Relaxed structures: InGaAs2

Films of InGaAs2 with (100) faces were cut to different thicknesses. Each has the bulk's composition, and bare surfaces. Indices refer to the conventional cell of the ordered crystal (Pmn21). On the cubic axes of the simpler crystal in which Ga and In aren't told apart, (100) is of the type {110}. The in-plane lattice was held at the bulk's, and all atoms relaxed.

InGaAs2 (Pmn21), relaxed in PBEsol (Quantum ESPRESSO):
{"group": "Pmn2_1", "cell": {"a": 4.148, "b": 8.339, "c": 5.865}, "sites": [["As", "2a", 0, 0.3879, 0.7321], ["As", "2a", 0, 0.8635, 0.7703], ["Ga", "2a", 0, 0.617, 0.9974], ["In", "2a", 0, 0.1341, 0.0001]]}

The (100) surface of InGaAs2 (Pmn21), 4.2 Å film, relaxed in PBEsol (Quantum ESPRESSO):
8
Lattice="8.3365 0 0 0 5.8634 0 0 0 15.0775" pbc="T T F"
As 1.141 1.795 6.192
As 5.106 1.586 6.279
Ga 3.154 2.7 7.229
In 7.257 2.713 7.264
In 1.079 5.645 7.813
Ga 5.183 5.632 7.848
As 3.231 4.518 8.799
As 7.196 4.727 8.885

The (100) surface of InGaAs2 (Pmn21), 6.2 Å film, relaxed in PBEsol (Quantum ESPRESSO):
12
Lattice="8.3365 0 0 0 5.8634 0 0 0 17.1549" pbc="T T F"
As 1.161 1.523 6.177
As 5.082 1.344 6.333
In 7.266 2.721 6.844
Ga 3.142 2.697 6.937
In 1.107 0.301 8.577
Ga 5.16 0.27 8.577
As 3.219 4.529 8.577
As 7.211 4.714 8.577
Ga 3.142 2.697 10.218
In 7.266 2.721 10.311
As 5.082 1.344 10.821
As 1.161 1.523 10.978

The (100) surface of InGaAs2 (Pmn21), 8.3 Å film, relaxed in PBEsol (Quantum ESPRESSO):
16
Lattice="8.3365 0 0 0 5.8634 0 0 0 19.2324" pbc="T T F"
As 1.168 1.548 6.148
As 5.076 1.343 6.318
Ga 3.146 2.644 7.041
In 7.263 2.647 6.968
In 1.11 0.172 8.412
Ga 5.155 0.14 8.466
As 7.209 4.647 8.63
As 3.221 4.451 8.67
As 5.115 1.519 10.562
As 1.128 1.715 10.603
Ga 3.182 3.071 10.766
In 7.226 3.104 10.82
Ga 5.191 5.575 12.191
In 1.073 5.579 12.265
As 3.26 4.275 12.914
As 7.169 4.479 13.084
